Relaxed structures: Ca5Ga2Al

In Ca5Ga2Al, one Ga atom in 8 was replaced by Zn or In. All runs used one cell of 32 atoms, in which the atoms and the lattice relaxed.

Ca5Ga2Al (Fmmm), relaxed in r2SCAN:
{"group": "Fmmm", "cell": {"a": 11.335, "b": 11.335, "c": 14.879}, "sites": [["Al", "8f", 0.25, 0.25, 0.25], ["Ca", "8e", 0.25, 0.25, 0], ["Ca", "16m", 0, 0.1789, 0.1414], ["Ca", "16n", 0.1793, 0, 0.3586], ["Ga", "8g", 0.1087, 0, 0], ["Ga", "8h", 0, 0.1085, 0.5]]}

Ca5Ga2Al (Fmmm), relaxed in PBEsol:
{"group": "Fmmm", "cell": {"a": 11.216, "b": 11.223, "c": 14.646}, "sites": [["Al", "8f", 0.25, 0.25, 0.25], ["Ca", "8e", 0.25, 0.25, 0], ["Ca", "16m", 0, 0.1766, 0.1425], ["Ca", "16n", 0.1769, 0, 0.3574], ["Ga", "8g", 0.111, 0, 0], ["Ga", "8h", 0, 0.1107, 0.5]]}

Zn substituting for Ga in Ca5Ga2Al (Fmmm), 1 in 8, relaxed in r2SCAN:
{"group": "Amm2", "cell": {"a": 11.339, "b": 14.878, "c": 11.323}, "sites": [["Al", "8f", 0.2503, 0.2476, 0.499], ["Ca", "4c", 0.2491, 0, 0.0011], ["Ca", "4c", 0.2511, 0, 0.5012], ["Ca", "4d", 0, 0.1423, 0.5759], ["Ca", "4d", 0, 0.1425, 0.9307], ["Ca", "4e", 0.5, 0.1406, 0.4278], ["Ca", "4e", 0.5, 0.1421, 0.0696], ["Ca", "8f", 0.1791, 0.1415, 0.2475], ["Ca", "8f", 0.3211, 0.1417, 0.7509], ["Ga", "2a", 0, 0, 0.1401], ["Ga", "2b", 0.5, 0, 0.6415], ["Ga", "2b", 0.5, 0, 0.8583], ["Ga", "4c", 0.1092, 0, 0.7516], ["Ga", "4c", 0.3912, 0, 0.2486], ["Zn", "2a", 0, 0, 0.3576]]}

Zn substituting for Ga in Ca5Ga2Al (Fmmm), 1 in 8, relaxed in PBEsol:
{"group": "Amm2", "cell": {"a": 11.217, "b": 14.678, "c": 11.188}, "sites": [["Al", "8f", 0.25, 0.2476, 0.499], ["Ca", "4c", 0.2497, 0, 0.0007], ["Ca", "4c", 0.2512, 0, 0.5012], ["Ca", "4d", 0, 0.1439, 0.5784], ["Ca", "4d", 0, 0.144, 0.9281], ["Ca", "4e", 0.5, 0.1417, 0.4255], ["Ca", "4e", 0.5, 0.1434, 0.072], ["Ca", "8f", 0.1769, 0.1427, 0.2476], ["Ca", "8f", 0.3238, 0.143, 0.7508], ["Ga", "2a", 0, 0, 0.1376], ["Ga", "2b", 0.5, 0, 0.6391], ["Ga", "2b", 0.5, 0, 0.8608], ["Ga", "4c", 0.1115, 0, 0.7516], ["Ga", "4c", 0.3888, 0, 0.2486], ["Zn", "2a", 0, 0, 0.3608]]}

Zn substituting for Ga in Ca5Ga2Al (Fmmm), 1 in 8, relaxed in HSE06:
{"group": "Amm2", "cell": {"a": 11.412, "b": 14.996, "c": 11.398}, "sites": [["Al", "8f", 0.2505, 0.2471, 0.4987], ["Ca", "4c", 0.2489, 0, 0.0011], ["Ca", "4c", 0.2514, 0, 0.5015], ["Ca", "4d", 0, 0.1431, 0.9318], ["Ca", "4d", 0, 0.1432, 0.5767], ["Ca", "4e", 0.5, 0.1411, 0.4278], ["Ca", "4e", 0.5, 0.1428, 0.0688], ["Ca", "8f", 0.1795, 0.1418, 0.2466], ["Ca", "8f", 0.3206, 0.1425, 0.7511], ["Ga", "2a", 0, 0, 0.1402], ["Ga", "2b", 0.5, 0, 0.6423], ["Ga", "2b", 0.5, 0, 0.8576], ["Ga", "4c", 0.1088, 0, 0.752], ["Ga", "4c", 0.3919, 0, 0.2482], ["Zn", "2a", 0, 0, 0.3583]]}

Zn substituting for Ga in Ca5Ga2Al (Fmmm), 1 in 8, relaxed in HSE12s:
{"group": "Amm2", "cell": {"a": 11.447, "b": 15.044, "c": 11.419}, "sites": [["Al", "8f", 0.2504, 0.247, 0.4987], ["Ca", "4c", 0.2493, 0, 0.001], ["Ca", "4c", 0.2519, 0, 0.5017], ["Ca", "4d", 0, 0.1435, 0.931], ["Ca", "4d", 0, 0.1437, 0.5777], ["Ca", "4e", 0.5, 0.1411, 0.4274], ["Ca", "4e", 0.5, 0.1428, 0.0692], ["Ca", "8f", 0.1795, 0.142, 0.2465], ["Ca", "8f", 0.3213, 0.1426, 0.7511], ["Ga", "2a", 0, 0, 0.1393], ["Ga", "2b", 0.5, 0, 0.6421], ["Ga", "2b", 0.5, 0, 0.858], ["Ga", "4c", 0.1091, 0, 0.752], ["Ga", "4c", 0.3916, 0, 0.2482], ["Zn", "2a", 0, 0, 0.359]]}

In substituting for Ga in Ca5Ga2Al (Fmmm), 1 in 8, relaxed in r2SCAN:
{"group": "Amm2", "cell": {"a": 11.392, "b": 14.868, "c": 11.406}, "sites": [["Al", "8f", 0.2509, 0.2492, 0.4995], ["Ca", "4c", 0.2495, 0, 0.999], ["Ca", "4c", 0.2528, 0, 0.5029], ["Ca", "4d", 0, 0.1423, 0.9286], ["Ca", "4d", 0, 0.1444, 0.5782], ["Ca", "4e", 0.5, 0.1412, 0.4284], ["Ca", "4e", 0.5, 0.1412, 0.0699], ["Ca", "8f", 0.1823, 0.1419, 0.2471], ["Ca", "8f", 0.3221, 0.1412, 0.7508], ["Ga", "2a", 0, 0, 0.1324], ["Ga", "2b", 0.5, 0, 0.6417], ["Ga", "2b", 0.5, 0, 0.8586], ["Ga", "4c", 0.1083, 0, 0.7511], ["Ga", "4c", 0.392, 0, 0.2491], ["In", "2a", 0, 0, 0.3639]]}

In substituting for Ga in Ca5Ga2Al (Fmmm), 1 in 8, relaxed in PBEsol:
{"group": "Amm2", "cell": {"a": 11.276, "b": 14.631, "c": 11.288}, "sites": [["Al", "8f", 0.2507, 0.2489, 0.4993], ["Ca", "4c", 0.2499, 0, 0.9989], ["Ca", "4c", 0.2531, 0, 0.5029], ["Ca", "4d", 0, 0.1438, 0.9261], ["Ca", "4d", 0, 0.1459, 0.5811], ["Ca", "4e", 0.5, 0.1423, 0.4258], ["Ca", "4e", 0.5, 0.1425, 0.0723], ["Ca", "8f", 0.1799, 0.143, 0.2468], ["Ca", "8f", 0.3244, 0.1424, 0.7507], ["Ga", "2a", 0, 0, 0.1306], ["Ga", "2b", 0.5, 0, 0.6394], ["Ga", "2b", 0.5, 0, 0.8611], ["Ga", "4c", 0.1107, 0, 0.7511], ["Ga", "4c", 0.3896, 0, 0.2491], ["In", "2a", 0, 0, 0.3667]]}

In substituting for Ga in Ca5Ga2Al (Fmmm), 1 in 8, relaxed in HSE06:
{"group": "Amm2", "cell": {"a": 11.452, "b": 15.006, "c": 11.458}, "sites": [["Al", "8f", 0.2508, 0.2492, 0.4995], ["Ca", "4c", 0.2497, 0, 0.9991], ["Ca", "4c", 0.2525, 0, 0.5026], ["Ca", "4d", 0, 0.1427, 0.9291], ["Ca", "4d", 0, 0.1448, 0.5771], ["Ca", "4e", 0.5, 0.1418, 0.429], ["Ca", "4e", 0.5, 0.1419, 0.0696], ["Ca", "8f", 0.1823, 0.1424, 0.2472], ["Ca", "8f", 0.3217, 0.1419, 0.7507], ["Ga", "2a", 0, 0, 0.1332], ["Ga", "2b", 0.5, 0, 0.6422], ["Ga", "2b", 0.5, 0, 0.8583], ["Ga", "4c", 0.1077, 0, 0.7509], ["Ga", "4c", 0.3926, 0, 0.2492], ["In", "2a", 0, 0, 0.3631]]}

In substituting for Ga in Ca5Ga2Al (Fmmm), 1 in 8, relaxed in HSE12s:
{"group": "Amm2", "cell": {"a": 11.488, "b": 15.025, "c": 11.498}, "sites": [["Al", "8f", 0.2508, 0.2493, 0.4995], ["Ca", "4c", 0.2497, 0, 0.9991], ["Ca", "4c", 0.2525, 0, 0.5025], ["Ca", "4d", 0, 0.1427, 0.9287], ["Ca", "4d", 0, 0.1448, 0.5774], ["Ca", "4e", 0.5, 0.1418, 0.4286], ["Ca", "4e", 0.5, 0.1419, 0.07], ["Ca", "8f", 0.1821, 0.1424, 0.2473], ["Ca", "8f", 0.3219, 0.1418, 0.7507], ["Ga", "2a", 0, 0, 0.1333], ["Ga", "2b", 0.5, 0, 0.6421], ["Ga", "2b", 0.5, 0, 0.8584], ["Ga", "4c", 0.1079, 0, 0.751], ["Ga", "4c", 0.3924, 0, 0.2492], ["In", "2a", 0, 0, 0.3632]]}
